Relaxed structures: CdO

Hydrostatic pressure was applied to CdO. The atoms and the lattice relaxed at each pressure.

CdO (Fm-3m), relaxed in BLYP (VASP):
{"group": "Fm-3m", "cell": {"a": 4.848}, "sites": [["Cd", "4a", 0, 0, 0], ["O", "4b", 0, 0, 0.5]]}

CdO (Fm-3m), relaxed in PBE (CP2K):
{"group": "Fm-3m", "cell": {"a": 4.792}, "sites": [["Cd", "4a", 0, 0, 0], ["O", "4b", 0, 0, 0.5]]}

CdO (Fm-3m), at 2 GPa, relaxed in r2SCAN (our DFT code):
{"group": "Fm-3m", "cell": {"a": 4.686}, "sites": [["Cd", "4a", 0, 0, 0], ["O", "4b", 0, 0, 0.5]]}

CdO (Fm-3m), at 2 GPa, relaxed in PBEsol (our DFT code):
{"group": "Fm-3m", "cell": {"a": 4.669}, "sites": [["Cd", "4a", 0, 0, 0], ["O", "4b", 0, 0, 0.5]]}

CdO (Fm-3m), at 2 GPa, relaxed in BLYP (VASP):
{"group": "Fm-3m", "cell": {"a": 4.821}, "sites": [["Cd", "4a", 0, 0, 0], ["O", "4b", 0, 0, 0.5]]}

CdO (Fm-3m), at 2 GPa, relaxed in PBE (CP2K):
{"group": "Fm-3m", "cell": {"a": 4.768}, "sites": [["Cd", "4a", 0, 0, 0], ["O", "4b", 0, 0, 0.5]]}

CdO (Fm-3m), at 4 GPa, relaxed in r2SCAN (our DFT code):
{"group": "Fm-3m", "cell": {"a": 4.666}, "sites": [["Cd", "4a", 0, 0, 0], ["O", "4b", 0, 0, 0.5]]}

CdO (Fm-3m), at 4 GPa, relaxed in PBEsol (our DFT code):
{"group": "Fm-3m", "cell": {"a": 4.65}, "sites": [["Cd", "4a", 0, 0, 0], ["O", "4b", 0, 0, 0.5]]}

CdO (Fm-3m), at 4 GPa, relaxed in BLYP (VASP):
{"group": "Fm-3m", "cell": {"a": 4.796}, "sites": [["Cd", "4a", 0, 0, 0], ["O", "4b", 0, 0, 0.5]]}

CdO (Fm-3m), at 4 GPa, relaxed in PBE (CP2K):
{"group": "Fm-3m", "cell": {"a": 4.745}, "sites": [["Cd", "4a", 0, 0, 0], ["O", "4b", 0, 0, 0.5]]}

CdO (Fm-3m), at 6 GPa, relaxed in r2SCAN (our DFT code):
{"group": "Fm-3m", "cell": {"a": 4.648}, "sites": [["Cd", "4a", 0, 0, 0], ["O", "4b", 0, 0, 0.5]]}

CdO (Fm-3m), at 6 GPa, relaxed in BLYP (VASP):
{"group": "Fm-3m", "cell": {"a": 4.773}, "sites": [["Cd", "4a", 0, 0, 0], ["O", "4b", 0, 0, 0.5]]}

CdO (Fm-3m), at 6 GPa, relaxed in PBE (CP2K):
{"group": "Fm-3m", "cell": {"a": 4.723}, "sites": [["Cd", "4a", 0, 0, 0], ["O", "4b", 0, 0, 0.5]]}

CdO (Fm-3m), at 8 GPa, relaxed in r2SCAN (our DFT code):
{"group": "Fm-3m", "cell": {"a": 4.631}, "sites": [["Cd", "4a", 0, 0, 0], ["O", "4b", 0, 0, 0.5]]}

CdO (Fm-3m), at 8 GPa, relaxed in PBEsol (our DFT code):
{"group": "Fm-3m", "cell": {"a": 4.614}, "sites": [["Cd", "4a", 0, 0, 0], ["O", "4b", 0, 0, 0.5]]}

CdO (Fm-3m), at 8 GPa, relaxed in BLYP (VASP):
{"group": "Fm-3m", "cell": {"a": 4.752}, "sites": [["Cd", "4a", 0, 0, 0], ["O", "4b", 0, 0, 0.5]]}

CdO (Fm-3m), at 8 GPa, relaxed in PBE (CP2K):
{"group": "Fm-3m", "cell": {"a": 4.703}, "sites": [["Cd", "4a", 0, 0, 0], ["O", "4b", 0, 0, 0.5]]}
